Relaxed structures: Ti2Pd3NiGe3

Biaxial strain was applied to Ti2Pd3NiGe3 in the (001) plane. Positive strain is tensile. Indices refer to the conventional cell of the ordered crystal (Amm2). On the hexagonal axes of the simpler crystal in which Ti and Ni aren't told apart, (001) is of the type {11-20}. The atoms and the rest of the lattice relaxed, so that the only stress is the imposed one.

Ti2Pd3NiGe3 (Amm2), unstable to distortion according to a learned potential, relaxed in PBEsol (GPAW):
{"group": "Amm2", "cell": {"a": 3.683, "b": 11.191, "c": 6.486}, "sites": [["Ge", "2a", 0, 0, 0.0328], ["Ge", "4e", 0.5, 0.1489, 0.4902], ["Ni", "2a", 0, 0, 0.4173], ["Pd", "2b", 0.5, 0, 0.7636], ["Pd", "4e", 0.5, 0.1405, 0.1115], ["Ti", "4d", 0, 0.2078, 0.7915]]}

Ti2Pd3NiGe3 (Amm2), -1.5% biaxial strain in the (001) plane, relaxed in r2SCAN (VASP):
{"group": "Amm2", "cell": {"a": 3.651, "b": 11.12, "c": 6.611}, "sites": [["Ge", "2a", 0, 0, 0.032], ["Ge", "4e", 0.5, 0.1471, 0.49], ["Ni", "2a", 0, 0, 0.4111], ["Pd", "2b", 0.5, 0, 0.7656], ["Pd", "4e", 0.5, 0.1419, 0.1132], ["Ti", "4d", 0, 0.2082, 0.7925]]}

Ti2Pd3NiGe3 (Amm2), -1.5% biaxial strain in the (001) plane, relaxed in PBEsol (GPAW):
{"group": "Amm2", "cell": {"a": 3.629, "b": 11.022, "c": 6.586}, "sites": [["Ge", "2a", 0, 0, 0.0293], ["Ge", "4e", 0.5, 0.1477, 0.49], ["Ni", "2a", 0, 0, 0.4108], ["Pd", "2b", 0.5, 0, 0.7649], ["Pd", "4e", 0.5, 0.1407, 0.1147], ["Ti", "4d", 0, 0.2077, 0.7927]]}

Ti2Pd3NiGe3 (Amm2), +1.5% biaxial strain in the (001) plane, relaxed in r2SCAN (VASP):
{"group": "Amm2", "cell": {"a": 3.762, "b": 11.459, "c": 6.421}, "sites": [["Ge", "2a", 0, 0, 0.9663], ["Ge", "4e", 0.5, 0.151, 0.5076], ["Ni", "2a", 0, 0, 0.583], ["Pd", "2b", 0.5, 0, 0.239], ["Pd", "4e", 0.5, 0.1401, 0.8902], ["Ti", "4d", 0, 0.209, 0.2081]]}

Ti2Pd3NiGe3 (Amm2), +1.5% biaxial strain in the (001) plane, relaxed in PBEsol (GPAW):
{"group": "Amm2", "cell": {"a": 3.739, "b": 11.357, "c": 6.393}, "sites": [["Ge", "2a", 0, 0, 0.9662], ["Ge", "4e", 0.5, 0.1506, 0.5087], ["Ni", "2a", 0, 0, 0.5792], ["Pd", "2b", 0.5, 0, 0.2386], ["Pd", "4e", 0.5, 0.1398, 0.8906], ["Ti", "4d", 0, 0.2082, 0.2086]]}

Ti2Pd3NiGe3 (Amm2), +3% biaxial strain in the (001) plane, relaxed in r2SCAN (VASP):
{"group": "Amm2", "cell": {"a": 3.817, "b": 11.628, "c": 6.333}, "sites": [["Ge", "2a", 0, 0, 0.9687], ["Ge", "4e", 0.5, 0.1534, 0.5054], ["Ni", "2a", 0, 0, 0.5833], ["Pd", "2b", 0.5, 0, 0.2424], ["Pd", "4e", 0.5, 0.1388, 0.8907], ["Ti", "4d", 0, 0.2096, 0.2067]]}

Ti2Pd3NiGe3 (Amm2), +3% biaxial strain in the (001) plane, relaxed in PBEsol (GPAW):
{"group": "Amm2", "cell": {"a": 3.795, "b": 11.525, "c": 6.303}, "sites": [["Ge", "2a", 0, 0, 0.9677], ["Ge", "4e", 0.5, 0.1529, 0.5068], ["Ni", "2a", 0, 0, 0.5784], ["Pd", "2b", 0.5, 0, 0.2418], ["Pd", "4e", 0.5, 0.1386, 0.8916], ["Ti", "4d", 0, 0.2087, 0.2077]]}

Ti2Pd3NiGe3 (Amm2), +3% biaxial strain in the (001) plane, other dimensions held, relaxed in r2SCAN (VASP):
{"group": "Amm2", "cell": {"a": 3.817, "b": 11.628, "c": 6.513}, "sites": [["Ge", "2a", 0, 0, 0.9676], ["Ge", "4e", 0.5, 0.1511, 0.5069], ["Ni", "2a", 0, 0, 0.5861], ["Pd", "2b", 0.5, 0, 0.2387], ["Pd", "4e", 0.5, 0.1404, 0.8898], ["Ti", "4d", 0, 0.2096, 0.2071]]}

Ti2Pd3NiGe3 (Amm2), +3% biaxial strain in the (001) plane, other dimensions held, relaxed in PBEsol (GPAW):
{"group": "Amm2", "cell": {"a": 3.795, "b": 11.525, "c": 6.485}, "sites": [["Ge", "2a", 0, 0, 0.9672], ["Ge", "4e", 0.5, 0.1505, 0.5083], ["Ni", "2a", 0, 0, 0.5812], ["Pd", "2b", 0.5, 0, 0.2383], ["Pd", "4e", 0.5, 0.1401, 0.8905], ["Ti", "4d", 0, 0.2086, 0.2078]]}
